Relaxed structures: MgZnSe2

Films of MgZnSe2 with (11-20) faces were cut to different thicknesses. Each has the bulk's composition, and bare surfaces. The in-plane lattice was held at the bulk's, and all atoms relaxed.

The (11-20) surface of MgZnSe2 (P3m1), 4.1 Å film, relaxed in PBEsol (VASP):
8
Lattice="6.7111 0 0 0 7.0768 0 0 0 15.043" pbc="T T F"
Se 4.378 5.924 6.234
Se 0.876 3.5 6.405
Zn 6.54 5.523 7.142
Mg 3.235 3.924 7.197
Mg 3.235 0.386 7.846
Zn 6.54 1.984 7.901
Se 0.876 7.039 8.638
Se 4.378 2.386 8.809

The (11-20) surface of MgZnSe2 (P3m1), 6.1 Å film, relaxed in PBEsol (VASP):
12
Lattice="6.7111 0 0 0 7.0768 0 0 0 17.086" pbc="T T F"
Se 4.298 6.059 6.299
Se 0.762 3.417 6.409
Mg 3.208 3.868 6.786
Zn 6.497 5.51 6.975
Zn 0.128 2.406 8.543
Se 4.324 2.407 8.543
Mg 3.526 7.041 8.543
Se 0.867 7.052 8.543
Zn 6.497 5.51 10.111
Mg 3.208 3.868 10.3
Se 0.762 3.417 10.677
Se 4.298 6.059 10.787

The (11-20) surface of MgZnSe2 (P3m1), 8.2 Å film, relaxed in PBEsol (VASP):
16
Lattice="6.7111 0 0 0 7.0768 0 0 0 19.129" pbc="T T F"
Se 4.289 6.012 6.216
Se 0.749 3.443 6.432
Mg 3.164 3.904 6.94
Zn 6.444 5.505 7.05
Mg 3.463 0.001 8.357
Zn 0.083 2.36 8.486
Se 4.311 2.391 8.613
Se 0.844 7.051 8.564
Se 4.311 5.929 10.516
Se 0.844 3.512 10.565
Zn 0.083 5.898 10.643
Mg 3.463 3.54 10.772
Zn 6.444 1.967 12.079
Mg 3.164 0.366 12.188
Se 0.749 6.982 12.697
Se 4.289 2.473 12.913

The (11-20) surface of MgZnSe2 (P3m1), 10.2 Å film, relaxed in PBEsol (VASP):
20
Lattice="6.7111 0 0 0 7.0768 0 0 0 21.172" pbc="T T F"
Se 4.27 6.047 6.248
Se 0.725 3.451 6.444
Mg 3.155 3.905 6.851
Zn 6.426 5.514 7.056
Mg 3.443 7.055 8.429
Zn 0.072 2.367 8.513
Se 4.306 2.371 8.491
Se 0.826 7.061 8.57
Se 0.82 3.513 10.586
Mg 3.421 3.507 10.586
Zn 0.039 5.878 10.586
Se 4.285 5.915 10.586
Se 0.826 7.061 12.602
Zn 0.072 2.367 12.659
Se 4.306 2.371 12.681
Mg 3.443 7.055 12.743
Zn 6.426 5.514 14.116
Mg 3.155 3.905 14.321
Se 0.725 3.451 14.728
Se 4.27 6.047 14.924
